Relaxed structures: GaIn3As4

In GaIn3As4, one As atom in 16 (site 3 of 4) was replaced by Sn, Sb or Te. All runs used one cell of 32 atoms, in which the atoms and the lattice relaxed.

Sn substituting for As (site 3 of 4) in GaIn3As4 (R3m), 1 in 16, spin-polarized, relaxed in PBE:
{"group": "R3m", "cell": {"a": 8.639, "c": 42.436}, "sites": [["As", "3a", 0, 0, 0.0593], ["As", "3a", 0, 0, 0.5633], ["As", "3a", 0, 0, 0.8118], ["As", "9b", 0.0011, 0.5006, 0.3159], ["As", "9b", 0.0021, 0.501, 0.5625], ["As", "9b", 0.1668, 0.3335, 0.1445], ["As", "9b", 0.1686, 0.3372, 0.393], ["Ga", "3a", 0, 0, 0.0004], ["Ga", "9b", 0.1719, 0.3437, 0.3343], ["In", "3a", 0, 0, 0.25], ["In", "3a", 0, 0, 0.5001], ["In", "3a", 0, 0, 0.7496], ["In", "9b", 0.0002, 0.5001, 0.4997], ["In", "9b", 0.1667, 0.3335, 0.5855], ["In", "9b", 0.1669, 0.3338, 0.0813], ["Sn", "3a", 0, 0, 0.3156]]}

Sb substituting for As (site 3 of 4) in GaIn3As4 (R3m), 1 in 16, relaxed in PBE:
{"group": "R3m", "cell": {"a": 8.644, "c": 42.335}, "sites": [["As", "3a", 0, 0, 0.1884], ["As", "3a", 0, 0, 0.4368], ["As", "3a", 0, 0, 0.9405], ["As", "9b", 0.0028, 0.5014, 0.9402], ["As", "9b", 0.1667, 0.3334, 0.5221], ["As", "9b", 0.1671, 0.3342, 0.0174], ["As", "9b", 0.1682, 0.3365, 0.7706], ["Ga", "3a", 0, 0, 0.9993], ["Ga", "9b", 0.0124, 0.5062, 0.999], ["In", "3a", 0, 0, 0.2509], ["In", "3a", 0, 0, 0.5002], ["In", "3a", 0, 0, 0.751], ["In", "9b", 0.0006, 0.5003, 0.2521], ["In", "9b", 0.1669, 0.3339, 0.8336], ["In", "9b", 0.1672, 0.3344, 0.0811], ["Sb", "3a", 0, 0, 0.6844]]}

Te substituting for As (site 3 of 4) in GaIn3As4 (R3m), 1 in 16, relaxed in PBE:
{"group": "R3m", "cell": {"a": 8.688, "c": 42.375}, "sites": [["As", "3a", 0, 0, 0.0597], ["As", "3a", 0, 0, 0.5628], ["As", "3a", 0, 0, 0.8117], ["As", "9b", 0.0053, 0.5026, 0.563], ["As", "9b", 0.1668, 0.3336, 0.1446], ["As", "9b", 0.1672, 0.3343, 0.3935], ["As", "9b", 0.1677, 0.3355, 0.6489], ["Ga", "3a", 0, 0, 0.001], ["Ga", "9b", 0.1805, 0.3609, 0.3351], ["In", "3a", 0, 0, 0.2467], ["In", "3a", 0, 0, 0.4995], ["In", "3a", 0, 0, 0.7489], ["In", "9b", 0.0014, 0.5007, 0.748], ["In", "9b", 0.0035, 0.5018, 0.2519], ["In", "9b", 0.1668, 0.3336, 0.8329], ["Te", "3a", 0, 0, 0.3159]]}
